K2CdHgCl6 (P4/mmm)

The starting structure is that of CsCdCl3 (Pm-3m), with half of the Cd replaced by Hg and Cs replaced by K in one ordered arrangement.

We optimised the atoms and lattice with plane-wave PBEsol in VASP, keeping the symmetry. We then ran the hybrid HSE06 (VASP) and r2SCAN+rVV10 (VASP) on the result. For comparison we relaxed it with the machine-learned potential SevenNet-l3i5.

Computing times, on virtual CPUs of a shared server
Method | k-points | One run
PBEsol (VASP) | 5×5×2 | 1.8 min on 1 CPU
r2SCAN+rVV10 (VASP) | 5×5×2 | 3.5 min on 2 CPUs
HSE06 (VASP) | 3×3×1 | 4.9 min on 1 CPU
SevenNet-l3i5 | n/a | under 1 s on 1 CPU
One run is the wall time to compute the 10-atom cell from scratch, at fixed geometry with those k-points, plus any analysis of its bands, orbitals and charges, which differs between methods.

A machine-learned potential finds that this structure, once disturbed, distorts and gains at least 55 meV per atom. Spin-orbit coupling is left out of the properties listed below, though the crystal holds Hg.

The crystal is tetragonal (P4/mmm). Its primitive cell in extended XYZ format, in Å:
10
Lattice="5.1909 0 0 0 5.1909 0 0 0 10.4217" pbc="T T T"
Cl 2.595 2.595 7.776
Cl 2.595 0 0
Cl 0 2.595 0
Cl 2.595 2.595 2.646
Cl 2.595 0 5.211
Cl 0 2.595 5.211
K 0 0 7.754
K 0 0 2.668
Cd 2.595 2.595 5.211
Hg 2.595 2.595 0

Cd has 6 Cl at 2.56 to 2.60 Å; Hg has 6 Cl at 2.60 to 2.65 Å.

At 0 K, PBEsol finds it unstable, with imaginary vibration at the zone centre (down to 44i cm⁻¹).

Band gap (eV): PBEsol gives 0.00, HSE06 gives 1.16, r2SCAN+rVV10 gives 0.49
Formation energy (eV/atom): PBEsol gives −1.290, SevenNet-l3i5 gives −1.296
Volume per atom (Å³): PBEsol gives 28.08, SevenNet-l3i5 gives 29.91
Highest TO phonon at Γ (cm⁻¹): PBEsol gives 255, SevenNet-l3i5 gives 226

It has no band gap in PBEsol.